Computed properties of DyTi2In3Ga (Fmm2)

This crystal was derived from DyTi2Ga4 (I4/mmm) by replacing 75% of the Ga by In in an ordered pattern.

How was it computed?
We optimised the atoms and lattice with plane-wave PBEsol, keeping the symmetry. For comparison we relaxed it with the machine-learned potential PET-OMat-S.

Computing times, on virtual CPUs of a shared AMD EPYC server
Method | k-points | One run
PBEsol | 8×8×8 | 2.3 min on 8 CPUs
PET-OMat-S | n/a | under 1 s on 1 CPU
One run is the wall time to compute the 7-atom cell from scratch, at fixed geometry with those k-points, plus any analysis of its bands, orbitals and charges, which differs between methods.

PBEsol: Without U the 4f levels lie too near the Fermi level. The density of states is a broadened average over interpolated bands, and can be 20% or more from the value at the Fermi level itself. Bulk DyTi2In3Ga was computed with parallel spins. At its relaxed geometry under PBEsol, the lower of two antiparallel starts ends within 15 meV per magnetic atom, so the true order is left open.

Where are the atoms?
The crystal is orthorhombic, Fmm2 (No. 42), with a = 5.596 Å, b = 9.953 Å, c = 10.173 Å. Its sites are Ti 8b (1/4, 1/4, 0.2489); In 8c (0, 0.192, 0.4956), 4a (0, 0, 0.7113); Ga 4a (0, 0, 0.2910); Dy 4a (0, 0, 0.0088).

What does the calculation predict?
Property | Method and value
Formation energy (eV/atom) | PBEsol gives −0.369, PET-OMat-S gives −0.319
Spin moment per atom (μB) | PBEsol gives 0.66
Volume per atom (Å³) | PBEsol gives 20.24, PET-OMat-S gives 20.94
Bulk modulus (GPa) | PET-OMat-S gives 77
Density of states within 0.4 eV of E_F (states/eV per atom) | PBEsol gives 1.52

It has no band gap in PBEsol, and the states at the Fermi level are mainly Dy f and Ti d.

What is known of its stability?
At 0 K, PET-OMat-S finds no imaginary vibration in a supercell of 56 atoms. Its PBEsol energy of mixing from DyTi2Ga4 and DyTi2In4 in the I4/mmm structure is +19 meV/atom.